Relaxed structures: NiTiO3

In NiTiO3, one Ti atom in 8 was replaced by Sc or Bi. All runs used one cell of 40 atoms, in which the atoms and the lattice relaxed.

Sc substituting for Ti in NiTiO3 (R-3), 1 in 8, spin-polarized, not the ground state, relaxed in r2SCAN:
{"group": "R3", "cell": {"a": 10.085, "c": 13.673}, "sites": [["Ni", "3a", 0, 0, 0.1529], ["Ni", "3a", 0, 0, 0.8496], ["Ni", "9b", 0.0016, 0.5002, 0.848], ["Ni", "9b", 0.166, 0.8308, 0.4838], ["O", "9b", 0.0057, 0.3484, 0.7472], ["O", "9b", 0.0068, 0.8293, 0.0811], ["O", "9b", 0.0088, 0.8514, 0.7468], ["O", "9b", 0.016, 0.1754, 0.5843], ["O", "9b", 0.0162, 0.6756, 0.586], ["O", "9b", 0.161, 0.4831, 0.5863], ["O", "9b", 0.161, 0.0062, 0.2509], ["O", "9b", 0.1611, 0.6885, 0.0838], ["Sc", "3a", 0, 0, 0.3613], ["Ti", "3a", 0, 0, 0.6428], ["Ti", "9b", 0.1665, 0.8326, 0.9763], ["Ti", "9b", 0.1673, 0.335, 0.6901]]}

Sc substituting for Ti in NiTiO3 (R-3), 1 in 8, spin-polarized, not the ground state, relaxed in PBEsol:
{"group": "R3", "cell": {"a": 10.042, "c": 13.506}, "sites": [["Ni", "3a", 0, 0, 0.1542], ["Ni", "3a", 0, 0, 0.8485], ["Ni", "9b", 0.0024, 0.5008, 0.8472], ["Ni", "9b", 0.1665, 0.8313, 0.4848], ["O", "9b", 0.0041, 0.3473, 0.7478], ["O", "9b", 0.0069, 0.8501, 0.7476], ["O", "9b", 0.0073, 0.8306, 0.0819], ["O", "9b", 0.0147, 0.1758, 0.5834], ["O", "9b", 0.0157, 0.6766, 0.5851], ["O", "9b", 0.1587, 0.6864, 0.0843], ["O", "9b", 0.1605, 0.0053, 0.2505], ["O", "9b", 0.1627, 0.4844, 0.5851], ["Sc", "3a", 0, 0, 0.362], ["Ti", "3a", 0, 0, 0.6434], ["Ti", "9b", 0.1666, 0.8327, 0.9767], ["Ti", "9b", 0.1673, 0.8325, 0.6894]]}

Sc substituting for Ti in NiTiO3 (R-3), 1 in 8, spin-polarized, not the ground state, relaxed in r2SCAN+rVV10:
{"group": "R3", "cell": {"a": 10.066, "c": 13.615}, "sites": [["Ni", "3a", 0, 0, 0.1529], ["Ni", "3a", 0, 0, 0.8498], ["Ni", "9b", 0.0017, 0.5005, 0.8482], ["Ni", "9b", 0.1663, 0.831, 0.4836], ["O", "9b", 0.0055, 0.3484, 0.7472], ["O", "9b", 0.007, 0.8296, 0.0812], ["O", "9b", 0.0085, 0.8512, 0.747], ["O", "9b", 0.0157, 0.1755, 0.5842], ["O", "9b", 0.0162, 0.6759, 0.5859], ["O", "9b", 0.1608, 0.6882, 0.0838], ["O", "9b", 0.1608, 0.0058, 0.2508], ["O", "9b", 0.1612, 0.4833, 0.586], ["Sc", "3a", 0, 0, 0.3616], ["Ti", "3a", 0, 0, 0.6429], ["Ti", "9b", 0.1666, 0.8327, 0.9763], ["Ti", "9b", 0.1674, 0.3349, 0.69]]}

Bi substituting for Ti in NiTiO3 (R-3), 1 in 8, spin-polarized, not the ground state, relaxed in r2SCAN:
{"group": "R3", "cell": {"a": 10.186, "c": 13.743}, "sites": [["Bi", "3a", 0, 0, 0.3721], ["Ni", "3a", 0, 0, 0.1517], ["Ni", "3a", 0, 0, 0.8483], ["Ni", "9b", 0.0047, 0.5032, 0.8511], ["Ni", "9b", 0.1696, 0.8292, 0.4843], ["O", "9b", 0.0031, 0.8295, 0.0791], ["O", "9b", 0.0069, 0.3506, 0.7456], ["O", "9b", 0.0113, 0.8543, 0.7462], ["O", "9b", 0.0165, 0.1743, 0.583], ["O", "9b", 0.0207, 0.6778, 0.5862], ["O", "9b", 0.1414, 0.6845, 0.084], ["O", "9b", 0.162, 0.4849, 0.585], ["O", "9b", 0.1658, 0.0133, 0.2514], ["Ti", "3a", 0, 0, 0.6424], ["Ti", "9b", 0.0086, 0.5063, 0.6424], ["Ti", "9b", 0.1655, 0.3335, 0.6901]]}

Bi substituting for Ti in NiTiO3 (R-3), 1 in 8, spin-polarized, not the ground state, relaxed in PBEsol:
{"group": "R3", "cell": {"a": 10.14, "c": 13.582}, "sites": [["Bi", "3a", 0, 0, 0.3725], ["Ni", "3a", 0, 0, 0.1522], ["Ni", "3a", 0, 0, 0.8476], ["Ni", "9b", 0.0076, 0.5051, 0.8487], ["Ni", "9b", 0.1696, 0.8291, 0.4858], ["O", "9b", 0.005, 0.8313, 0.0812], ["O", "9b", 0.0053, 0.3489, 0.7457], ["O", "9b", 0.0093, 0.853, 0.7472], ["O", "9b", 0.0154, 0.1749, 0.5823], ["O", "9b", 0.0191, 0.6777, 0.5859], ["O", "9b", 0.1416, 0.6858, 0.0866], ["O", "9b", 0.1652, 0.4869, 0.5849], ["O", "9b", 0.1674, 0.0124, 0.2484], ["Ti", "3a", 0, 0, 0.6425], ["Ti", "9b", 0.0004, 0.5006, 0.3559], ["Ti", "9b", 0.0079, 0.5039, 0.6425]]}

Bi substituting for Ti in NiTiO3 (R-3), 1 in 8, spin-polarized, not the ground state, relaxed in r2SCAN+rVV10:
{"group": "R3", "cell": {"a": 10.165, "c": 13.675}, "sites": [["Bi", "3a", 0, 0, 0.3731], ["Ni", "3a", 0, 0, 0.152], ["Ni", "3a", 0, 0, 0.8485], ["Ni", "9b", 0.0049, 0.5035, 0.8513], ["Ni", "9b", 0.17, 0.8295, 0.484], ["O", "9b", 0.0032, 0.8298, 0.0794], ["O", "9b", 0.0066, 0.3506, 0.7458], ["O", "9b", 0.011, 0.8542, 0.7463], ["O", "9b", 0.0162, 0.1743, 0.5826], ["O", "9b", 0.0207, 0.6781, 0.586], ["O", "9b", 0.1406, 0.6841, 0.0838], ["O", "9b", 0.1623, 0.4851, 0.5849], ["O", "9b", 0.1652, 0.0128, 0.2516], ["Ti", "3a", 0, 0, 0.6424], ["Ti", "9b", 0.0083, 0.506, 0.6424], ["Ti", "9b", 0.1657, 0.3336, 0.6899]]}
